Monoclinic Be2I3Br from first principles

Be2I3Br was modelled from BeBr2 (Ibam) by replacing 75% of the Br by I in an ordered pattern.

PBE+D3(BJ): plane-wave DFT, gave the structure
r2SCAN+D3(BJ): meta-GGA DFT, relaxed for itself

Computing times, on virtual CPUs of a shared Intel Xeon (Granite Rapids) server
Method | k-points | One run
PBE+D3(BJ) | 6×6×6 | 2.4 min on 1 CPU
r2SCAN+D3(BJ) | 6×6×6 | 3 min on 1 CPU
One run is the wall time to compute the 6-atom cell from scratch, at fixed geometry with those k-points, plus any analysis of its bands, orbitals and charges, which differs between methods.

Spin-orbit coupling is left out of the properties listed below, though the crystal holds I. The formation energy's elemental references include the Br2 molecule and the I2 molecule. In PBE+D3(BJ), the conduction edge lies off the points of symmetry and was only roughly located, which at times puts the electron mass 10% or more off.

The crystal is monoclinic (Cm). Its primitive cell in POSCAR format:
Be2I3Br
1.0
-2.9503 5.6026 2.9199
2.9503 -5.6026 2.9199
2.9205 5.5867 -2.9199
Be I Br
2 3 1
Direct
0.2586 0.2518 0.9976
0.7457 0.7389 0.9976
0.1247 0.2184 0.3431
0.8833 0.765 0.6484
0.3808 0.7316 0.1124
0.6069 0.2942 0.9011

Be has 1 Br at 2.19 and 3 I at 2.41 Å.

Property | Method and value
Band gap (eV) | PBE+D3(BJ) gives 4.08, r2SCAN+D3(BJ) gives 4.59
Formation energy (eV/atom) | PBE+D3(BJ) gives −0.892
Volume per atom (Å³) | PBE+D3(BJ) gives 31.97, r2SCAN+D3(BJ) gives 32.95
Mean static permittivity | PBE+D3(BJ) gives 4.6, r2SCAN+D3(BJ) gives 4.4
Bulk modulus (GPa) | PBE+D3(BJ) gives 9
Harmonic-mean electron mass (m_e) | PBE+D3(BJ) gives 0.905

In PBE+D3(BJ) the gap is indirect; the valence edge is mainly I p.

At 0 K, PBE+D3(BJ) finds no imaginary vibration at the zone centre. Its PBE+D3(BJ) energy of mixing from BeBr2 and BeI2 in the Ibam structure is +6 meV/atom.